Relaxed structures: Mg2AuIn

In Mg2AuIn, one Mg atom in 16 was replaced by Ca or Cu. All runs used one cell of 32 atoms, in which the atoms and the lattice relaxed.

Mg2AuIn (P4/mmm), relaxed in r2SCAN:
{"group": "P4/mmm", "cell": {"a": 3.259, "c": 7.591}, "sites": [["Au", "1c", 0.5, 0.5, 0], ["In", "1d", 0.5, 0.5, 0.5], ["Mg", "2g", 0, 0, 0.2117]]}

Mg2AuIn (P4/mmm), relaxed in PBEsol:
{"group": "P4/mmm", "cell": {"a": 3.255, "c": 7.532}, "sites": [["Au", "1c", 0.5, 0.5, 0], ["In", "1d", 0.5, 0.5, 0.5], ["Mg", "2g", 0, 0, 0.2124]]}

Mg2AuIn (P4/mmm), relaxed in r2SCAN+SOC:
{"group": "P4/mmm", "cell": {"a": 3.254, "c": 7.575}, "sites": [["Au", "1c", 0.5, 0.5, 0], ["In", "1d", 0.5, 0.5, 0.5], ["Mg", "2g", 0, 0, 0.2113]]}

Mg2AuIn (P4/mmm), relaxed in HSE06:
{"group": "P4/mmm", "cell": {"a": 3.279, "c": 7.609}, "sites": [["Au", "1c", 0.5, 0.5, 0], ["In", "1d", 0.5, 0.5, 0.5], ["Mg", "2g", 0, 0, 0.211]]}

Ca substituting for Mg in Mg2AuIn (P4/mmm), 1 in 16, relaxed in r2SCAN:
{"group": "I4mm", "cell": {"a": 9.267, "c": 15.303}, "sites": [["Au", "8d", 0, 0.2465, 0.5049], ["Au", "8d", 0, 0.2576, 0.9997], ["Ca", "2a", 0, 0, 0.8821], ["In", "8d", 0, 0.2464, 0.2486], ["In", "8d", 0, 0.2613, 0.7471], ["Mg", "2a", 0, 0, 0.1006], ["Mg", "2a", 0, 0, 0.3977], ["Mg", "2a", 0, 0, 0.6133], ["Mg", "4b", 0, 0.5, 0.1068], ["Mg", "4b", 0, 0.5, 0.3949], ["Mg", "8c", 0.2448, 0.2448, 0.3952], ["Mg", "8c", 0.2467, 0.2467, 0.1052]]}

Ca substituting for Mg in Mg2AuIn (P4/mmm), 1 in 16, relaxed in PBEsol:
{"group": "I4mm", "cell": {"a": 9.242, "c": 15.198}, "sites": [["Au", "8d", 0, 0.2468, 0.5044], ["Au", "8d", 0, 0.2569, 0.9999], ["Ca", "2a", 0, 0, 0.8819], ["In", "8d", 0, 0.2463, 0.2488], ["In", "8d", 0, 0.261, 0.7473], ["Mg", "2a", 0, 0, 0.1008], ["Mg", "2a", 0, 0, 0.397], ["Mg", "2a", 0, 0, 0.6129], ["Mg", "4b", 0, 0.5, 0.1071], ["Mg", "4b", 0, 0.5, 0.3948], ["Mg", "8c", 0.2458, 0.2458, 0.3949], ["Mg", "8c", 0.2471, 0.2471, 0.1057]]}

Ca substituting for Mg in Mg2AuIn (P4/mmm), 1 in 16, relaxed in r2SCAN+SOC:
{"group": "I4mm", "cell": {"a": 9.252, "c": 15.274}, "sites": [["Au", "8d", 0, 0.2465, 0.505], ["Au", "8d", 0, 0.2578, 0.9997], ["Ca", "2a", 0, 0, 0.8821], ["In", "8d", 0, 0.2466, 0.2485], ["In", "8d", 0, 0.2613, 0.747], ["Mg", "2a", 0, 0, 0.1], ["Mg", "2a", 0, 0, 0.3979], ["Mg", "2a", 0, 0, 0.6131], ["Mg", "4b", 0, 0.5, 0.1065], ["Mg", "4b", 0, 0.5, 0.3951], ["Mg", "8c", 0.245, 0.245, 0.3957], ["Mg", "8c", 0.2466, 0.2466, 0.1049]]}

Ca substituting for Mg in Mg2AuIn (P4/mmm), 1 in 16, relaxed in HSE06:
{"group": "I4mm", "cell": {"a": 9.323, "c": 15.354}, "sites": [["Au", "8d", 0, 0.2461, 0.5051], ["Au", "8d", 0, 0.2579, 0.9997], ["Ca", "2a", 0, 0, 0.8815], ["In", "8d", 0, 0.2458, 0.2485], ["In", "8d", 0, 0.2621, 0.7471], ["Mg", "2a", 0, 0, 0.0995], ["Mg", "2a", 0, 0, 0.3981], ["Mg", "2a", 0, 0, 0.6132], ["Mg", "4b", 0, 0.5, 0.1066], ["Mg", "4b", 0, 0.5, 0.3954], ["Mg", "8c", 0.2451, 0.2451, 0.3956], ["Mg", "8c", 0.2465, 0.2465, 0.1048]]}

Cu substituting for Mg in Mg2AuIn (P4/mmm), 1 in 16, relaxed in r2SCAN:
{"group": "I4mm", "cell": {"a": 9.349, "c": 14.483}, "sites": [["Au", "8d", 0, 0.2516, 0.9984], ["Au", "8d", 0, 0.2535, 0.4986], ["Cu", "2a", 0, 0, 0.8976], ["In", "8d", 0, 0.2384, 0.7551], ["In", "8d", 0, 0.2458, 0.2494], ["Mg", "2a", 0, 0, 0.0994], ["Mg", "2a", 0, 0, 0.3935], ["Mg", "2a", 0, 0, 0.6036], ["Mg", "4b", 0, 0.5, 0.1094], ["Mg", "4b", 0, 0.5, 0.3886], ["Mg", "8c", 0.2483, 0.2483, 0.6082], ["Mg", "8c", 0.2487, 0.2487, 0.8928]]}

Cu substituting for Mg in Mg2AuIn (P4/mmm), 1 in 16, relaxed in PBEsol:
{"group": "I4mm", "cell": {"a": 9.313, "c": 14.426}, "sites": [["Au", "8d", 0, 0.2509, 0.998], ["Au", "8d", 0, 0.2535, 0.4986], ["Cu", "2a", 0, 0, 0.897], ["In", "8d", 0, 0.2383, 0.7556], ["In", "8d", 0, 0.2464, 0.2494], ["Mg", "2a", 0, 0, 0.1001], ["Mg", "2a", 0, 0, 0.3931], ["Mg", "2a", 0, 0, 0.604], ["Mg", "4b", 0, 0.5, 0.1094], ["Mg", "4b", 0, 0.5, 0.3885], ["Mg", "8c", 0.2484, 0.2484, 0.6084], ["Mg", "8c", 0.2488, 0.2488, 0.8925]]}

Cu substituting for Mg in Mg2AuIn (P4/mmm), 1 in 16, relaxed in r2SCAN+SOC:
{"group": "I4mm", "cell": {"a": 9.329, "c": 14.473}, "sites": [["Au", "8d", 0, 0.2517, 0.9984], ["Au", "8d", 0, 0.2536, 0.4985], ["Cu", "2a", 0, 0, 0.8985], ["In", "8d", 0, 0.2384, 0.7552], ["In", "8d", 0, 0.2457, 0.2494], ["Mg", "2a", 0, 0, 0.0991], ["Mg", "2a", 0, 0, 0.394], ["Mg", "2a", 0, 0, 0.6032], ["Mg", "4b", 0, 0.5, 0.109], ["Mg", "4b", 0, 0.5, 0.3889], ["Mg", "8c", 0.2483, 0.2483, 0.6076], ["Mg", "8c", 0.2487, 0.2487, 0.8932]]}

Cu substituting for Mg in Mg2AuIn (P4/mmm), 1 in 16, relaxed in HSE06:
{"group": "I4mm", "cell": {"a": 9.396, "c": 14.553}, "sites": [["Au", "8d", 0, 0.2535, 0.9992], ["Au", "8d", 0, 0.2538, 0.4983], ["Cu", "2a", 0, 0, 0.8979], ["In", "8d", 0, 0.2389, 0.7547], ["In", "8d", 0, 0.2454, 0.2493], ["Mg", "2a", 0, 0, 0.0981], ["Mg", "2a", 0, 0, 0.3939], ["Mg", "2a", 0, 0, 0.6033], ["Mg", "4b", 0, 0.5, 0.1097], ["Mg", "4b", 0, 0.5, 0.3884], ["Mg", "8c", 0.2481, 0.2481, 0.8931], ["Mg", "8c", 0.2481, 0.2481, 0.608]]}
